Relaxed structures: Ag3Hg2In3Te8

In Ag3Hg2In3Te8, every Ag atom was replaced by Li, Na, Cu or Au. Each began in the structure of Ag3Hg2In3Te8, and the atoms and the lattice relaxed within its symmetry.

Li3Hg2In3Te8 (P-4), relaxed in PBEsol:
{"group": "P-4", "cell": {"a": 6.44, "c": 12.675}, "sites": [["Hg", "1b", 0, 0, 0.5], ["Hg", "1d", 0.5, 0.5, 0.5], ["In", "1c", 0.5, 0.5, 0], ["In", "2g", 0, 0.5, 0.7513], ["Li", "1a", 0, 0, 0], ["Li", "2g", 0, 0.5, 0.2442], ["Te", "4h", 0.2418, 0.2475, 0.1231], ["Te", "4h", 0.2424, 0.744, 0.3696]]}

Li3Hg2In3Te8 (P-4), relaxed in HSE06:
{"group": "P-4", "cell": {"a": 6.5, "c": 12.75}, "sites": [["Hg", "1b", 0, 0, 0.5], ["Hg", "1d", 0.5, 0.5, 0.5], ["In", "1c", 0.5, 0.5, 0], ["In", "2g", 0, 0.5, 0.7519], ["Li", "1a", 0, 0, 0], ["Li", "2g", 0, 0.5, 0.2448], ["Te", "4h", 0.2449, 0.7466, 0.3694], ["Te", "4h", 0.2453, 0.2479, 0.1231]]}

Na3Hg2In3Te8 (P-4), relaxed in PBEsol:
{"group": "P-4", "cell": {"a": 6.889, "c": 12.427}, "sites": [["Hg", "1b", 0, 0, 0.5], ["Hg", "1d", 0.5, 0.5, 0.5], ["In", "1c", 0.5, 0.5, 0], ["In", "2g", 0, 0.5, 0.7464], ["Na", "1a", 0, 0, 0], ["Na", "2g", 0, 0.5, 0.2516], ["Te", "4h", 0.2347, 0.2616, 0.6194], ["Te", "4h", 0.2472, 0.7225, 0.8747]]}

Cu3Hg2In3Te8 (P-4), relaxed in PBEsol:
{"group": "P-4", "cell": {"a": 6.247, "c": 12.611}, "sites": [["Cu", "1a", 0, 0, 0], ["Cu", "2g", 0, 0.5, 0.2396], ["Hg", "1b", 0, 0, 0.5], ["Hg", "1d", 0.5, 0.5, 0.5], ["In", "1c", 0.5, 0.5, 0], ["In", "2g", 0, 0.5, 0.7547], ["Te", "4h", 0.2156, 0.2483, 0.1212], ["Te", "4h", 0.2298, 0.729, 0.3628]]}

Cu3Hg2In3Te8 (P-4), relaxed in HSE06:
{"group": "P-4", "cell": {"a": 6.319, "c": 12.71}, "sites": [["Cu", "1a", 0, 0, 0], ["Cu", "2g", 0, 0.5, 0.2409], ["Hg", "1b", 0, 0, 0.5], ["Hg", "1d", 0.5, 0.5, 0.5], ["In", "1c", 0.5, 0.5, 0], ["In", "2g", 0, 0.5, 0.7547], ["Te", "4h", 0.2243, 0.2486, 0.1215], ["Te", "4h", 0.2346, 0.7345, 0.3639]]}

Au3Hg2In3Te8 (P-4), relaxed in PBEsol:
{"group": "P-4", "cell": {"a": 6.42, "c": 12.847}, "sites": [["Au", "1a", 0, 0, 0], ["Au", "2g", 0, 0.5, 0.2459], ["Hg", "1b", 0, 0, 0.5], ["Hg", "1d", 0.5, 0.5, 0.5], ["In", "1c", 0.5, 0.5, 0], ["In", "2g", 0, 0.5, 0.752], ["Te", "4h", 0.2349, 0.2488, 0.1235], ["Te", "4h", 0.2413, 0.7423, 0.3698]]}

Au3Hg2In3Te8 (P-4), relaxed in HSE06:
{"group": "P-4", "cell": {"a": 6.469, "c": 12.926}, "sites": [["Au", "1a", 0, 0, 0], ["Au", "2g", 0, 0.5, 0.246], ["Hg", "1b", 0, 0, 0.5], ["Hg", "1d", 0.5, 0.5, 0.5], ["In", "1c", 0.5, 0.5, 0], ["In", "2g", 0, 0.5, 0.7524], ["Te", "4h", 0.2398, 0.2489, 0.1234], ["Te", "4h", 0.244, 0.7452, 0.3697]]}

Au3Hg2In3Te8 (P-4), held on the lattice of Ag3Hg2In3Te8, relaxed in r2SCAN:
{"group": "P-4", "cell": {"a": 6.531, "c": 12.916}, "sites": [["Au", "1a", 0, 0, 0], ["Au", "2g", 0, 0.5, 0.2452], ["Hg", "1b", 0, 0, 0.5], ["Hg", "1d", 0.5, 0.5, 0.5], ["In", "1c", 0.5, 0.5, 0], ["In", "2g", 0, 0.5, 0.7522], ["Te", "4h", 0.2383, 0.2486, 0.1232], ["Te", "4h", 0.2427, 0.7438, 0.369]]}

Au3Hg2In3Te8 (P-4), held on the lattice of Ag3Hg2In3Te8, relaxed in PBEsol:
{"group": "P-4", "cell": {"a": 6.456, "c": 12.817}, "sites": [["Au", "1a", 0, 0, 0], ["Au", "2g", 0, 0.5, 0.2457], ["Hg", "1b", 0, 0, 0.5], ["Hg", "1d", 0.5, 0.5, 0.5], ["In", "1c", 0.5, 0.5, 0], ["In", "2g", 0, 0.5, 0.752], ["Te", "4h", 0.2349, 0.2488, 0.1234], ["Te", "4h", 0.2413, 0.7422, 0.3697]]}

Au3Hg2In3Te8 (P-4), held on the lattice of Ag3Hg2In3Te8, relaxed in HSE06:
{"group": "P-4", "cell": {"a": 6.539, "c": 12.903}, "sites": [["Au", "1a", 0, 0, 0], ["Au", "2g", 0, 0.5, 0.2457], ["Hg", "1b", 0, 0, 0.5], ["Hg", "1d", 0.5, 0.5, 0.5], ["In", "1c", 0.5, 0.5, 0], ["In", "2g", 0, 0.5, 0.7523], ["Te", "4h", 0.2404, 0.2488, 0.1233], ["Te", "4h", 0.244, 0.7453, 0.3695]]}
